Relaxed structures: GaAl3P2As2

In GaAl3P2As2, one Al atom in 12 (next to 1 As and 3 P) was replaced by Ti, Ge or Cd. All runs used one cell of 32 atoms, in which the atoms and the lattice relaxed.

GaAl3P2As2 (P1), relaxed in PBEsol (VASP):
32
Lattice="5.3389 -1.9693 6.7153 6.5268 5.9058 -0.0019 -7.716 1.9692 6.7186" pbc="T T T"
Al 0.038 0 0.058
P 0.596 1.969 1.28
Al 2.927 1.968 1.725
P 3.553 3.937 2.911
Ga -0.636 1.969 3.304
Ga 5.891 3.937 3.302
As -0.006 0 4.601
As 6.521 1.969 4.6
As -0.006 3.938 4.601
Al 2.417 -0.001 4.986
Al -4.111 1.969 4.987
Al 2.417 3.937 4.986
As 2.971 1.968 6.319
As -3.557 3.937 6.32
As 9.498 3.936 6.317
As 2.97 5.906 6.318
Al -1.151 0 6.775
Al 5.377 1.968 6.773
Al -1.151 3.938 6.775
P -0.593 1.969 7.997
P 5.934 3.937 7.995
P -0.593 5.906 7.996
Al 1.739 1.968 8.442
Al 8.266 3.936 8.441
Al 1.739 5.906 8.442
P 2.365 -0.001 9.628
P -4.162 1.969 9.63
P 2.365 3.937 9.628
Ga -1.825 1.969 10.021
Ga 4.703 3.937 10.019
As -1.194 0 11.318
Al 1.228 3.937 11.703

GaAl3P2As2 (P1), relaxed in LAK (VASP):
32
Lattice="5.3872 -1.988 6.7762 6.5883 5.9592 -0.0046 -7.7894 1.9847 6.7815" pbc="T T T"
Al 0.039 0.001 0.059
P 0.609 1.988 1.274
Al 2.952 1.985 1.74
P 3.567 3.971 2.939
Ga -0.641 1.985 3.327
Ga 5.948 3.972 3.324
As -0.001 -0.001 4.654
As 6.587 1.986 4.651
As -0.001 3.972 4.653
Al 2.439 -0.002 5.037
Al -4.149 1.985 5.04
Al 2.439 3.971 5.036
As 3.002 1.985 6.378
As -3.586 3.971 6.381
As 9.591 3.971 6.375
As 3.002 5.958 6.377
Al -1.162 -0.001 6.838
Al 5.426 1.986 6.834
Al -1.162 3.972 6.837
P 5.996 3.973 8.049
P -0.592 1.986 8.053
P -0.592 5.959 8.052
Al 1.751 1.983 8.519
Al 8.339 3.97 8.515
Al 1.751 5.956 8.518
P 2.366 -0.003 9.719
P -4.222 1.983 9.722
P 2.366 3.969 9.718
Ga -1.842 1.983 10.106
Ga 4.747 3.97 10.103
As -1.202 -0.003 11.433
Al 1.238 3.969 11.815

Ti substituting for Al (next to 1 As and 3 P) in GaAl3P2As2 (P1), 1 in 12, spin-polarized, relaxed in PBEsol (VASP):
32
Lattice="5.3463 -1.9754 6.7049 6.5458 5.9273 -0.0089 -7.7439 1.9744 6.7217" pbc="T T T"
Al 0.04 -0.003 0.059
P 0.598 1.974 1.271
Al 2.932 1.976 1.711
P 3.563 3.937 2.9
Ga -0.62 1.964 3.305
Ga 5.903 3.95 3.294
As -0.01 -0.009 4.607
As 6.539 1.977 4.586
As -0.013 3.949 4.596
Al 2.412 -0.004 4.98
Al -4.119 1.973 4.987
Al 2.413 3.949 4.968
As 2.978 1.976 6.309
As -3.572 3.956 6.308
As 9.522 3.951 6.302
As 2.963 5.92 6.308
Al -1.173 -0.003 6.773
Al 5.394 1.977 6.759
Al -1.165 3.955 6.769
P -0.636 1.976 7.996
P 5.945 3.951 7.979
P -0.605 5.927 7.992
Al 8.28 3.925 8.421
Al 1.73 5.95 8.433
Ti 1.733 1.976 8.466
P 2.381 -0.048 9.621
P -4.201 1.988 9.628
P 2.385 3.998 9.621
Ga -1.866 1.977 10.022
Ga 4.73 3.963 10.014
As -1.199 0.011 11.318
Al 1.221 3.959 11.686

Ge substituting for Al (next to 1 As and 3 P) in GaAl3P2As2 (P1), 1 in 12, relaxed in PBEsol (VASP):
32
Lattice="5.3324 -1.9872 6.6967 6.5155 5.9057 -0.0149 -7.7333 1.9882 6.7217" pbc="T T T"
Al 0.036 -0.003 0.058
P 0.595 1.968 1.275
Al 2.925 1.966 1.726
P 3.538 3.94 2.901
Ga -0.635 1.975 3.295
Ga 5.871 3.928 3.282
As -0.022 -0.001 4.589
As 6.502 1.96 4.583
As -0.023 3.946 4.595
Al 2.396 -0.029 4.965
Al -4.134 1.984 4.996
Al 2.397 3.967 4.968
As 2.978 1.969 6.264
As -3.573 3.949 6.324
As 9.479 3.919 6.286
As 2.956 5.926 6.312
Al -1.151 -0.007 6.764
Al 5.385 1.955 6.766
Al -1.165 3.963 6.766
P -0.625 1.982 7.986
P 5.917 3.933 7.971
P -0.621 5.926 7.987
Ge 1.73 1.963 8.419
Al 8.243 3.912 8.406
Al 1.705 5.927 8.424
P 2.35 -0.032 9.623
P -4.186 1.983 9.627
P 2.333 3.962 9.617
Ga -1.853 1.971 10.025
Ga 4.68 3.922 9.986
As -1.222 -0.009 11.3
Al 1.187 3.929 11.692

Cd substituting for Al (next to 1 As and 3 P) in GaAl3P2As2 (P1), 1 in 12, relaxed in PBEsol (VASP):
32
Lattice="5.38 -1.9775 6.7498 6.5589 5.9332 0.0134 -7.7301 1.9695 6.7148" pbc="T T T"
Al 0.05 0.002 0.064
P 0.606 1.98 1.287
Al 2.945 1.978 1.727
P 3.584 3.942 2.904
Ga -0.623 1.943 3.328
Ga 5.921 3.957 3.323
As 0.023 -0.023 4.639
As 6.582 1.98 4.608
As -0.005 3.946 4.607
Al 2.452 -0.01 5.008
Al -4.089 1.957 5.006
Al 2.429 3.936 4.973
As 3.071 1.977 6.244
As -3.57 3.973 6.302
As 2.97 5.891 6.34
As 9.575 3.968 6.382
Al 5.436 1.981 6.8
Al -1.168 3.951 6.787
Al 5.376 5.919 6.81
P -0.697 1.97 7.976
P 5.992 3.956 8.036
P -0.568 5.923 8.012
Cd 1.753 1.97 8.492
Al 8.332 3.944 8.503
Al 1.771 5.935 8.483
P -4.17 1.982 9.633
P 2.448 -0.107 9.722
P 2.455 4.053 9.71
Ga -1.832 1.971 10.03
Ga 4.766 3.977 10.078
As -1.135 0.021 11.354
Al 1.279 3.984 11.733
